Relaxed structures: Mg5Zn

One point defect at a time was put into Mg5Zn: Mg vacancy (next to 10 Mg and 2 Zn); Zn vacancy; Mg-on-Zn antisite. The perfect cell has 48 atoms. Its lattice was held, and the atoms relaxed.

Mg5Zn (R32), relaxed in r2SCAN:
{"group": "R32", "cell": {"a": 5.345, "c": 15.11}, "sites": [["Mg", "6c", 0, 0, 0.1657], ["Mg", "9d", 0, 0.3414, 0], ["Zn", "3b", 0, 0, 0.5]]}

Mg5Zn (R32), relaxed in PBEsol:
{"group": "R32", "cell": {"a": 5.339, "c": 15.084}, "sites": [["Mg", "6c", 0, 0, 0.1658], ["Mg", "9d", 0, 0.3412, 0], ["Zn", "3b", 0, 0, 0.5]]}

Mg5Zn (R32), relaxed in r2SCAN+D3(BJ):
{"group": "R32", "cell": {"a": 5.297, "c": 14.975}, "sites": [["Mg", "6c", 0, 0, 0.1656], ["Mg", "9d", 0, 0.3415, 0], ["Zn", "3b", 0, 0, 0.5]]}

A neutral Mg vacancy (next to 10 Mg and 2 Zn) in Mg5Zn (R32), 48-atom cell, relaxed in r2SCAN:
{"group": "C2", "cell": {"a": 18.516, "b": 10.69, "c": 11.814, "beta": 121.5}, "sites": [["Mg", "2a", 0, 0.3279, 0], ["Mg", "2a", 0, 0.8291, 0], ["Mg", "2b", 0, 0.3324, 0.5], ["Mg", "4c", 0.0783, 0.9919, 0.7402], ["Mg", "4c", 0.0807, 0.5915, 0.494], ["Mg", "4c", 0.0826, 0.4997, 0.248], ["Mg", "4c", 0.0838, 0.0028, 0.2477], ["Mg", "4c", 0.0843, 0.4977, 0.7503], ["Mg", "4c", 0.0848, 0.09, 0.4982], ["Mg", "4c", 0.0854, 0.0853, 0.9985], ["Mg", "4c", 0.0864, 0.5835, 0.0023], ["Mg", "4c", 0.1567, 0.8386, 0.4956], ["Mg", "4c", 0.1623, 0.7472, 0.7474], ["Mg", "4c", 0.1642, 0.8342, 0.9986], ["Mg", "4c", 0.1657, 0.3385, 0.5013], ["Mg", "4c", 0.1663, 0.3344, 0.0024], ["Mg", "4c", 0.1663, 0.247, 0.7517], ["Mg", "4c", 0.1677, 0.7505, 0.2523], ["Mg", "4c", 0.1705, 0.252, 0.254], ["Mg", "4c", 0.2488, 0.0782, 0.9983], ["Mg", "4c", 0.2491, 0.5809, 0.5], ["Zn", "4c", 0.0002, 0.2512, 0.7513], ["Zn", "4c", 0.001, 0.7473, 0.7574], ["Zn", "4c", 0.2465, 0.9982, 0.7465], ["Zn", "4c", 0.2499, 0.9997, 0.249]]}

A neutral Mg vacancy (next to 10 Mg and 2 Zn) in Mg5Zn (R32), 48-atom cell, relaxed in PBEsol:
{"group": "C2", "cell": {"a": 18.494, "b": 10.677, "c": 11.795, "beta": 121.51}, "sites": [["Mg", "2a", 0, 0.328, 0], ["Mg", "2a", 0, 0.8294, 0], ["Mg", "2b", 0, 0.3326, 0.5], ["Mg", "4c", 0.0779, 0.9912, 0.7396], ["Mg", "4c", 0.0802, 0.592, 0.4933], ["Mg", "4c", 0.0827, 0.4995, 0.2481], ["Mg", "4c", 0.0841, 0.0032, 0.2477], ["Mg", "4c", 0.0845, 0.4971, 0.7506], ["Mg", "4c", 0.0847, 0.0901, 0.4983], ["Mg", "4c", 0.0852, 0.0854, 0.9981], ["Mg", "4c", 0.0863, 0.5834, 0.0022], ["Mg", "4c", 0.1559, 0.8387, 0.4951], ["Mg", "4c", 0.1615, 0.7471, 0.7463], ["Mg", "4c", 0.1643, 0.8342, 0.9986], ["Mg", "4c", 0.1658, 0.3387, 0.5014], ["Mg", "4c", 0.1663, 0.2466, 0.7516], ["Mg", "4c", 0.1666, 0.3343, 0.003], ["Mg", "4c", 0.1676, 0.7506, 0.252], ["Mg", "4c", 0.1707, 0.2521, 0.254], ["Mg", "4c", 0.2488, 0.0783, 0.9984], ["Mg", "4c", 0.249, 0.5813, 0.4998], ["Zn", "4c", 0.0001, 0.2514, 0.7513], ["Zn", "4c", 0.0009, 0.747, 0.7579], ["Zn", "4c", 0.2466, 0.9984, 0.7465], ["Zn", "4c", 0.2498, 0.9997, 0.249]]}

A neutral Mg vacancy (next to 10 Mg and 2 Zn) in Mg5Zn (R32), 48-atom cell, relaxed in r2SCAN+D3(BJ):
{"group": "C2", "cell": {"a": 18.351, "b": 10.595, "c": 11.708, "beta": 121.5}, "sites": [["Mg", "2a", 0, 0.3278, 0], ["Mg", "2a", 0, 0.8291, 0], ["Mg", "2b", 0, 0.3325, 0.5], ["Mg", "4c", 0.0779, 0.9912, 0.7392], ["Mg", "4c", 0.0805, 0.5918, 0.4939], ["Mg", "4c", 0.0825, 0.4997, 0.2479], ["Mg", "4c", 0.0838, 0.0029, 0.2475], ["Mg", "4c", 0.0843, 0.4975, 0.7503], ["Mg", "4c", 0.0848, 0.09, 0.4983], ["Mg", "4c", 0.0854, 0.0853, 0.9982], ["Mg", "4c", 0.0865, 0.5836, 0.0023], ["Mg", "4c", 0.1562, 0.8388, 0.4955], ["Mg", "4c", 0.1621, 0.7471, 0.7473], ["Mg", "4c", 0.1643, 0.8343, 0.9988], ["Mg", "4c", 0.1657, 0.3386, 0.5013], ["Mg", "4c", 0.1663, 0.2468, 0.7518], ["Mg", "4c", 0.1663, 0.3344, 0.0025], ["Mg", "4c", 0.1678, 0.7506, 0.2525], ["Mg", "4c", 0.1706, 0.252, 0.2542], ["Mg", "4c", 0.2487, 0.0781, 0.9981], ["Mg", "4c", 0.2491, 0.581, 0.5], ["Zn", "4c", 0.0002, 0.2511, 0.7513], ["Zn", "4c", 0.001, 0.7474, 0.757], ["Zn", "4c", 0.2466, 0.9983, 0.7465], ["Zn", "4c", 0.25, 0.9998, 0.2491]]}

A neutral Zn vacancy in Mg5Zn (R32), 48-atom cell, relaxed in r2SCAN:
{"group": "R32", "cell": {"a": 10.69, "c": 30.22}, "sites": [["Mg", "6c", 0, 0, 0.167], ["Mg", "6c", 0, 0, 0.3331], ["Mg", "18f", 0.0006, 0.5007, 0.1669], ["Mg", "18f", 0.0015, 0.1705, 0.2501], ["Mg", "18f", 0.0018, 0.6705, 0.7497], ["Mg", "18f", 0.0025, 0.5005, 0.3327], ["Mg", "18f", 0.004, 0.1681, 0.9158], ["Mg", "18f", 0.0049, 0.1666, 0.4169], ["Zn", "3b", 0, 0, 0.5], ["Zn", "9d", 0, 0.5004, 0], ["Zn", "9e", 0, 0.4994, 0.5]]}

A neutral Zn vacancy in Mg5Zn (R32), 48-atom cell, relaxed in PBEsol:
{"group": "R32", "cell": {"a": 10.677, "c": 30.169}, "sites": [["Mg", "6c", 0, 0, 0.1668], ["Mg", "6c", 0, 0, 0.3331], ["Mg", "18f", 0.0006, 0.5007, 0.6669], ["Mg", "18f", 0.0013, 0.1703, 0.75], ["Mg", "18f", 0.0015, 0.6704, 0.2497], ["Mg", "18f", 0.0022, 0.5004, 0.8328], ["Mg", "18f", 0.0038, 0.1678, 0.416], ["Mg", "18f", 0.0047, 0.1665, 0.9169], ["Zn", "3a", 0, 0, 0], ["Zn", "9d", 0, 0.4996, 0], ["Zn", "9e", 0, 0.5004, 0.5]]}

A neutral Zn vacancy in Mg5Zn (R32), 48-atom cell, relaxed in r2SCAN+D3(BJ):
{"group": "R32", "cell": {"a": 10.595, "c": 29.95}, "sites": [["Mg", "6c", 0, 0, 0.167], ["Mg", "6c", 0, 0, 0.3331], ["Mg", "18f", 0.0006, 0.5007, 0.1669], ["Mg", "18f", 0.0013, 0.1706, 0.25], ["Mg", "18f", 0.0017, 0.6706, 0.7497], ["Mg", "18f", 0.002, 0.5003, 0.3327], ["Mg", "18f", 0.004, 0.1677, 0.916], ["Mg", "18f", 0.0049, 0.1666, 0.4169], ["Zn", "3b", 0, 0, 0.5], ["Zn", "9d", 0, 0.5004, 0], ["Zn", "9e", 0, 0.4993, 0.5]]}

A neutral Mg-on-Zn antisite in Mg5Zn (R32), 48-atom cell, relaxed in r2SCAN:
{"group": "R32", "cell": {"a": 10.69, "c": 30.22}, "sites": [["Mg", "3a", 0, 0, 0], ["Mg", "6c", 0, 0, 0.1677], ["Mg", "6c", 0, 0, 0.3331], ["Mg", "18f", 0.0008, 0.5012, 0.1668], ["Mg", "18f", 0.0018, 0.6705, 0.7496], ["Mg", "18f", 0.0021, 0.1708, 0.2501], ["Mg", "18f", 0.0042, 0.1701, 0.9148], ["Mg", "18f", 0.0054, 0.5011, 0.3328], ["Mg", "18f", 0.0056, 0.1667, 0.4171], ["Zn", "3b", 0, 0, 0.5], ["Zn", "9d", 0, 0.5015, 0], ["Zn", "9e", 0, 0.5005, 0.5]]}

A neutral Mg-on-Zn antisite in Mg5Zn (R32), 48-atom cell, relaxed in PBEsol:
{"group": "R32", "cell": {"a": 10.677, "c": 30.169}, "sites": [["Mg", "3b", 0, 0, 0.5], ["Mg", "6c", 0, 0, 0.1668], ["Mg", "6c", 0, 0, 0.3323], ["Mg", "18f", 0.0008, 0.5011, 0.6667], ["Mg", "18f", 0.0016, 0.6704, 0.2497], ["Mg", "18f", 0.002, 0.1706, 0.7501], ["Mg", "18f", 0.0041, 0.1702, 0.4147], ["Mg", "18f", 0.0053, 0.1666, 0.9171], ["Mg", "18f", 0.0054, 0.5011, 0.8329], ["Zn", "3a", 0, 0, 0], ["Zn", "9d", 0, 0.5005, 0], ["Zn", "9e", 0, 0.5015, 0.5]]}

A neutral Mg-on-Zn antisite in Mg5Zn (R32), 48-atom cell, relaxed in r2SCAN+D3(BJ):
{"group": "R32", "cell": {"a": 10.595, "c": 29.95}, "sites": [["Mg", "3a", 0, 0, 0], ["Mg", "6c", 0, 0, 0.1677], ["Mg", "6c", 0, 0, 0.333], ["Mg", "18f", 0.0008, 0.5012, 0.1669], ["Mg", "18f", 0.0018, 0.6706, 0.7496], ["Mg", "18f", 0.0021, 0.1708, 0.2501], ["Mg", "18f", 0.0042, 0.1701, 0.9148], ["Mg", "18f", 0.0054, 0.5011, 0.3328], ["Mg", "18f", 0.0056, 0.1667, 0.4171], ["Zn", "3b", 0, 0, 0.5], ["Zn", "9d", 0, 0.5015, 0], ["Zn", "9e", 0, 0.5005, 0.5]]}
